Relaxed structures: CdZn2Se3

A uniaxial stress strained CdZn2Se3 along [11-20]. Positive strain is tensile. The atoms and the rest of the lattice relaxed, so that the only stress is the imposed one.

CdZn2Se3 (P3m1), +0.5% uniaxial strain along [11-20], relaxed in r2SCAN:
{"group": "Cm", "cell": {"a": 7.081, "b": 4.117, "c": 20.365, "beta": 90.0}, "sites": [["Cd", "2a", 0.3334, 0, 0.6729], ["Cd", "2a", 0.3335, 0, 0.332], ["Se", "2a", 0.1677, 0.5, 0.9617], ["Se", "2a", 0.168, 0.5, 0.6199], ["Se", "2a", 0.168, 0.5, 0.2789], ["Se", "2a", 0.3322, 0, 0.4617], ["Se", "2a", 0.3323, 0, 0.8027], ["Se", "2a", 0.3323, 0, 0.1208], ["Zn", "2a", 0.1663, 0.5, 0.4996], ["Zn", "2a", 0.1663, 0.5, 0.841], ["Zn", "2a", 0.1664, 0.5, 0.1587], ["Zn", "2a", 0.3336, 0, 0.0001]]}

CdZn2Se3 (P3m1), +0.5% uniaxial strain along [11-20], relaxed in PBE:
{"group": "Cm", "cell": {"a": 7.168, "b": 4.168, "c": 20.562, "beta": 90.0}, "sites": [["Cd", "2a", 0.3334, 0, 0.3318], ["Cd", "2a", 0.3335, 0, 0.6725], ["Se", "2a", 0.1677, 0.5, 0.9617], ["Se", "2a", 0.1679, 0.5, 0.2795], ["Se", "2a", 0.1679, 0.5, 0.6202], ["Se", "2a", 0.3323, 0, 0.4617], ["Se", "2a", 0.3323, 0, 0.8023], ["Se", "2a", 0.3323, 0, 0.121], ["Zn", "2a", 0.1663, 0.5, 0.4996], ["Zn", "2a", 0.1663, 0.5, 0.8407], ["Zn", "2a", 0.1663, 0.5, 0.159], ["Zn", "2a", 0.3337, 0, 0]]}

CdZn2Se3 (P3m1), +1% uniaxial strain along [11-20], relaxed in r2SCAN:
{"group": "Cm", "cell": {"a": 7.065, "b": 4.138, "c": 20.345, "beta": 90.01}, "sites": [["Cd", "2a", 0.3336, 0, 0.6728], ["Cd", "2a", 0.3336, 0, 0.3319], ["Se", "2a", 0.1688, 0.5, 0.9618], ["Se", "2a", 0.1693, 0.5, 0.62], ["Se", "2a", 0.1693, 0.5, 0.279], ["Se", "2a", 0.3311, 0, 0.8027], ["Se", "2a", 0.3311, 0, 0.4618], ["Se", "2a", 0.3312, 0, 0.1209], ["Zn", "2a", 0.1659, 0.5, 0.4996], ["Zn", "2a", 0.1659, 0.5, 0.841], ["Zn", "2a", 0.1661, 0.5, 0.1587], ["Zn", "2a", 0.334, 0, 0]]}

CdZn2Se3 (P3m1), +1% uniaxial strain along [11-20], relaxed in PBE:
{"group": "Cm", "cell": {"a": 7.153, "b": 4.189, "c": 20.543, "beta": 90.0}, "sites": [["Cd", "2a", 0.3336, 0, 0.3317], ["Cd", "2a", 0.3336, 0, 0.6723], ["Se", "2a", 0.1688, 0.5, 0.9617], ["Se", "2a", 0.1692, 0.5, 0.2796], ["Se", "2a", 0.1692, 0.5, 0.6203], ["Se", "2a", 0.3312, 0, 0.4617], ["Se", "2a", 0.3312, 0, 0.8023], ["Se", "2a", 0.3313, 0, 0.1211], ["Zn", "2a", 0.1659, 0.5, 0.4996], ["Zn", "2a", 0.1659, 0.5, 0.8406], ["Zn", "2a", 0.166, 0.5, 0.159], ["Zn", "2a", 0.3341, 0, 0]]}

CdZn2Se3 (P3m1), +1.5% uniaxial strain along [11-20], relaxed in r2SCAN:
{"group": "Cm", "cell": {"a": 7.05, "b": 4.158, "c": 20.325, "beta": 90.01}, "sites": [["Cd", "2a", 0.3337, 0, 0.6727], ["Cd", "2a", 0.3338, 0, 0.3318], ["Se", "2a", 0.1699, 0.5, 0.9618], ["Se", "2a", 0.1706, 0.5, 0.62], ["Se", "2a", 0.1707, 0.5, 0.2791], ["Se", "2a", 0.33, 0, 0.8027], ["Se", "2a", 0.33, 0, 0.4619], ["Se", "2a", 0.3302, 0, 0.1209], ["Zn", "2a", 0.1655, 0.5, 0.8409], ["Zn", "2a", 0.1655, 0.5, 0.4995], ["Zn", "2a", 0.1657, 0.5, 0.1586], ["Zn", "2a", 0.3343, 0, 0]]}

CdZn2Se3 (P3m1), +1.5% uniaxial strain along [11-20], relaxed in PBE:
{"group": "Cm", "cell": {"a": 7.138, "b": 4.21, "c": 20.523, "beta": 90.01}, "sites": [["Cd", "2a", 0.3337, 0, 0.3316], ["Cd", "2a", 0.3338, 0, 0.6722], ["Se", "2a", 0.1699, 0.5, 0.9618], ["Se", "2a", 0.1705, 0.5, 0.2797], ["Se", "2a", 0.1705, 0.5, 0.6204], ["Se", "2a", 0.3301, 0, 0.4618], ["Se", "2a", 0.3302, 0, 0.8024], ["Se", "2a", 0.3302, 0, 0.1212], ["Zn", "2a", 0.1654, 0.5, 0.4995], ["Zn", "2a", 0.1655, 0.5, 0.8405], ["Zn", "2a", 0.1656, 0.5, 0.1589], ["Zn", "2a", 0.3346, 0, 0.9999]]}

CdZn2Se3 (P3m1), +1.5% uniaxial strain along [11-20], other dimensions held, relaxed in r2SCAN:
{"group": "Cm", "cell": {"a": 7.096, "b": 4.158, "c": 20.385, "beta": 90.0}, "sites": [["Cd", "2a", 0.3335, 0, 0.3274], ["Cd", "2a", 0.3336, 0, 0.6683], ["Se", "2a", 0.1688, 0.5, 0.0382], ["Se", "2a", 0.1693, 0.5, 0.3799], ["Se", "2a", 0.1694, 0.5, 0.7208], ["Se", "2a", 0.3311, 0, 0.1973], ["Se", "2a", 0.3311, 0, 0.5382], ["Se", "2a", 0.3312, 0, 0.879], ["Zn", "2a", 0.1659, 0.5, 0.1591], ["Zn", "2a", 0.1659, 0.5, 0.5004], ["Zn", "2a", 0.166, 0.5, 0.8413], ["Zn", "2a", 0.334, 0, 0]]}

CdZn2Se3 (P3m1), +1.5% uniaxial strain along [11-20], other dimensions held, relaxed in PBE:
{"group": "Cm", "cell": {"a": 7.183, "b": 4.21, "c": 20.581, "beta": 90.0}, "sites": [["Cd", "2a", 0.3336, 0, 0.3279], ["Cd", "2a", 0.3336, 0, 0.6685], ["Se", "2a", 0.1689, 0.5, 0.0382], ["Se", "2a", 0.1693, 0.5, 0.3796], ["Se", "2a", 0.1693, 0.5, 0.7202], ["Se", "2a", 0.3312, 0, 0.1977], ["Se", "2a", 0.3312, 0, 0.5382], ["Se", "2a", 0.3313, 0, 0.8788], ["Zn", "2a", 0.1658, 0.5, 0.1595], ["Zn", "2a", 0.1658, 0.5, 0.5004], ["Zn", "2a", 0.1659, 0.5, 0.841], ["Zn", "2a", 0.3342, 0, 0]]}
